Relaxed structures: Pb2Si4C3Ge3

Hydrostatic pressure was applied to Pb2Si4C3Ge3. The atoms and the lattice relaxed at each pressure.

Pb2Si4C3Ge3 (P3m1), unstable to distortion according to a learned potential, relaxed in rev-vdW-DF2 (VASP):
{"group": "P3m1", "cell": {"a": 3.419, "c": 21.353}, "sites": [["C", "1b", "1/3", "2/3", 0.1123], ["C", "1c", "2/3", "1/3", 0.2262], ["C", "1c", "2/3", "1/3", 0.5065], ["Ge", "1a", 0, 0, 0.3688], ["Ge", "1a", 0, 0, 0.9321], ["Ge", "1b", "1/3", "2/3", 0.6569], ["Pb", "1a", 0, 0, 0.0632], ["Pb", "1b", "1/3", "2/3", 0.7921], ["Si", "1a", 0, 0, 0.4808], ["Si", "1b", "1/3", "2/3", 0.1969], ["Si", "1c", "2/3", "1/3", 0.3139], ["Si", "1c", "2/3", "1/3", 0.5965]]}

Pb2Si4C3Ge3 (P3m1), unstable to distortion according to a learned potential, relaxed in r2SCAN+rVV10 (VASP):
{"group": "P3m1", "cell": {"a": 3.404, "c": 21.234}, "sites": [["C", "1b", "1/3", "2/3", 0.1126], ["C", "1c", "2/3", "1/3", 0.2267], ["C", "1c", "2/3", "1/3", 0.5062], ["Ge", "1a", 0, 0, 0.3686], ["Ge", "1a", 0, 0, 0.9341], ["Ge", "1b", "1/3", "2/3", 0.6557], ["Pb", "1a", 0, 0, 0.0642], ["Pb", "1b", "1/3", "2/3", 0.7902], ["Si", "1a", 0, 0, 0.4802], ["Si", "1b", "1/3", "2/3", 0.1972], ["Si", "1c", "2/3", "1/3", 0.3143], ["Si", "1c", "2/3", "1/3", 0.5962]]}

Pb2Si4C3Ge3 (P3m1), unstable to distortion according to a learned potential, relaxed in optB88-vdW (CP2K):
{"group": "P3m1", "cell": {"a": 3.476, "c": 21.584}, "sites": [["C", "1b", "1/3", "2/3", 0.1151], ["C", "1c", "2/3", "1/3", 0.2283], ["C", "1c", "2/3", "1/3", 0.5053], ["Ge", "1a", 0, 0, 0.3674], ["Ge", "1a", 0, 0, 0.9354], ["Ge", "1b", "1/3", "2/3", 0.6524], ["Pb", "1a", 0, 0, 0.0672], ["Pb", "1b", "1/3", "2/3", 0.7877], ["Si", "1a", 0, 0, 0.4789], ["Si", "1b", "1/3", "2/3", 0.1989], ["Si", "1c", "2/3", "1/3", 0.3151], ["Si", "1c", "2/3", "1/3", 0.5943]]}

Pb2Si4C3Ge3 (P3m1), at 0.5 GPa, relaxed in rev-vdW-DF2 (VASP):
{"group": "P3m1", "cell": {"a": 3.41, "c": 21.304}, "sites": [["C", "1b", "1/3", "2/3", 0.1119], ["C", "1c", "2/3", "1/3", 0.226], ["C", "1c", "2/3", "1/3", 0.5067], ["Ge", "1a", 0, 0, 0.369], ["Ge", "1a", 0, 0, 0.9315], ["Ge", "1b", "1/3", "2/3", 0.6575], ["Pb", "1a", 0, 0, 0.0626], ["Pb", "1b", "1/3", "2/3", 0.7928], ["Si", "1a", 0, 0, 0.4811], ["Si", "1b", "1/3", "2/3", 0.1966], ["Si", "1c", "2/3", "1/3", 0.3137], ["Si", "1c", "2/3", "1/3", 0.5969]]}

Pb2Si4C3Ge3 (P3m1), at 0.5 GPa, relaxed in optB88-vdW (CP2K):
{"group": "P3m1", "cell": {"a": 3.468, "c": 21.526}, "sites": [["C", "1b", "1/3", "2/3", 0.1147], ["C", "1c", "2/3", "1/3", 0.2281], ["C", "1c", "2/3", "1/3", 0.5055], ["Ge", "1a", 0, 0, 0.3675], ["Ge", "1a", 0, 0, 0.9348], ["Ge", "1b", "1/3", "2/3", 0.653], ["Pb", "1a", 0, 0, 0.0666], ["Pb", "1b", "1/3", "2/3", 0.7885], ["Si", "1a", 0, 0, 0.4792], ["Si", "1b", "1/3", "2/3", 0.1987], ["Si", "1c", "2/3", "1/3", 0.315], ["Si", "1c", "2/3", "1/3", 0.5946]]}

Pb2Si4C3Ge3 (P3m1), at 1 GPa, relaxed in rev-vdW-DF2 (VASP):
{"group": "P3m1", "cell": {"a": 3.403, "c": 21.254}, "sites": [["C", "1b", "1/3", "2/3", 0.1115], ["C", "1c", "2/3", "1/3", 0.2257], ["C", "1c", "2/3", "1/3", 0.5068], ["Ge", "1a", 0, 0, 0.3692], ["Ge", "1a", 0, 0, 0.9309], ["Ge", "1b", "1/3", "2/3", 0.6581], ["Pb", "1a", 0, 0, 0.062], ["Pb", "1b", "1/3", "2/3", 0.7935], ["Si", "1a", 0, 0, 0.4814], ["Si", "1b", "1/3", "2/3", 0.1964], ["Si", "1c", "2/3", "1/3", 0.3136], ["Si", "1c", "2/3", "1/3", 0.5972]]}

Pb2Si4C3Ge3 (P3m1), at 1 GPa, relaxed in optB88-vdW (CP2K):
{"group": "P3m1", "cell": {"a": 3.46, "c": 21.473}, "sites": [["C", "1b", "1/3", "2/3", 0.1143], ["C", "1c", "2/3", "1/3", 0.2278], ["C", "1c", "2/3", "1/3", 0.5057], ["Ge", "1a", 0, 0, 0.3676], ["Ge", "1a", 0, 0, 0.9343], ["Ge", "1b", "1/3", "2/3", 0.6536], ["Pb", "1a", 0, 0, 0.0661], ["Pb", "1b", "1/3", "2/3", 0.7891], ["Si", "1a", 0, 0, 0.4794], ["Si", "1b", "1/3", "2/3", 0.1984], ["Si", "1c", "2/3", "1/3", 0.3149], ["Si", "1c", "2/3", "1/3", 0.595]]}

Pb2Si4C3Ge3 (P3m1), at 1.5 GPa, relaxed in rev-vdW-DF2 (VASP):
{"group": "P3m1", "cell": {"a": 3.395, "c": 21.21}, "sites": [["C", "1b", "1/3", "2/3", 0.1111], ["C", "1c", "2/3", "1/3", 0.2255], ["C", "1c", "2/3", "1/3", 0.507], ["Ge", "1a", 0, 0, 0.3693], ["Ge", "1a", 0, 0, 0.9303], ["Ge", "1b", "1/3", "2/3", 0.6587], ["Pb", "1a", 0, 0, 0.0614], ["Pb", "1b", "1/3", "2/3", 0.7942], ["Si", "1a", 0, 0, 0.4816], ["Si", "1b", "1/3", "2/3", 0.1961], ["Si", "1c", "2/3", "1/3", 0.3135], ["Si", "1c", "2/3", "1/3", 0.5975]]}

Pb2Si4C3Ge3 (P3m1), at 1.5 GPa, relaxed in optB88-vdW (CP2K):
{"group": "P3m1", "cell": {"a": 3.452, "c": 21.421}, "sites": [["C", "1b", "1/3", "2/3", 0.114], ["C", "1c", "2/3", "1/3", 0.2276], ["C", "1c", "2/3", "1/3", 0.5058], ["Ge", "1a", 0, 0, 0.3678], ["Ge", "1a", 0, 0, 0.9338], ["Ge", "1b", "1/3", "2/3", 0.6541], ["Pb", "1a", 0, 0, 0.0656], ["Pb", "1b", "1/3", "2/3", 0.7897], ["Si", "1a", 0, 0, 0.4796], ["Si", "1b", "1/3", "2/3", 0.1982], ["Si", "1c", "2/3", "1/3", 0.3148], ["Si", "1c", "2/3", "1/3", 0.5953]]}
